Crystal record: Cu4ZnPb (P-1)

This crystal was modelled from Cu4ZnGa (C2/m) by replacing Ga by Ge, then replacing Ge by Pb.

Structure relaxed by r2SCAN in the program VASP. Relaxed separately: PBEsol (GPAW) and the machine-learned potential PET-OMat-S.

Computing times, on virtual CPUs of a shared Intel Xeon server
Method | k-points | One run
r2SCAN (VASP) | 14×8×6 | not given
r2SCAN (GPAW) | 14×8×6 | 5.5 min on 8 CPUs
PBEsol (GPAW) | 14×8×6 | 2.1 min on 8 CPUs
PET-OMat-S | n/a | under 1 s on 1 CPU
One run is the wall time to compute the 6-atom cell from scratch, at fixed geometry with those k-points, plus any analysis of its bands, orbitals and charges, which differs between methods.

The cell's proportions changed by 41% as it relaxed. The density of states is a broadened average over interpolated bands, and can be 20% or more from the value at the Fermi level itself.

Method | Formation energy (eV/atom) | Volume per atom (Å³) | Bulk modulus (GPa) | Density of states at E_F (states/eV per atom)
r2SCAN | 0.128 | 14.83 | n/a | 0.27
PBEsol | 0.111 | 14.41 | n/a | 0.29
PET-OMat-S | 0.124 | 15.16 | 73 | n/a

It has no band gap in r2SCAN.

At 0 K, PET-OMat-S finds a vibration that is very soft or unstable. In r2SCAN it is unstable against its elements.

data_Cu4ZnPb
_symmetry_space_group_name_H-M 'P-1'
_symmetry_Int_Tables_number 2
_cell_length_a 3.434
_cell_length_b 4.564
_cell_length_c 6.48
_cell_angle_alpha 105.37
_cell_angle_beta 94.54
_cell_angle_gamma 111.95
loop_
_atom_site_label
_atom_site_fract_x
_atom_site_fract_y
_atom_site_fract_z
Cu1 0.3479 0.6628 0.1285
Cu2 0.7064 0.3344 0.2731
Zn1 0 0 0
Pb1 0 0 0.5